Relaxed structures: WSSe

Sheets with different numbers of (0001) layers were taken from layered WSSe, stacked as in the bulk. Each sheet stands free in vacuum, and its atoms and in-plane lattice relaxed.

A sheet of WSSe (P63mc), 4 layers, relaxed in PBE+D3(BJ) (VASP):
12
Lattice="3.2169 0 0 -1.6085 2.7859 0 0 0 34.9169" pbc="T T F"
Se 1.608 0.929 6.433
W 0 1.857 8.155
S 1.608 0.929 9.698
Se 0 1.857 12.695
W 1.608 0.929 14.415
S 0 1.857 15.958
Se 1.608 0.929 18.963
W 0 1.857 20.683
S 1.608 0.929 22.226
Se 0 1.857 25.219
W 1.608 0.929 26.94
S 0 1.857 28.484
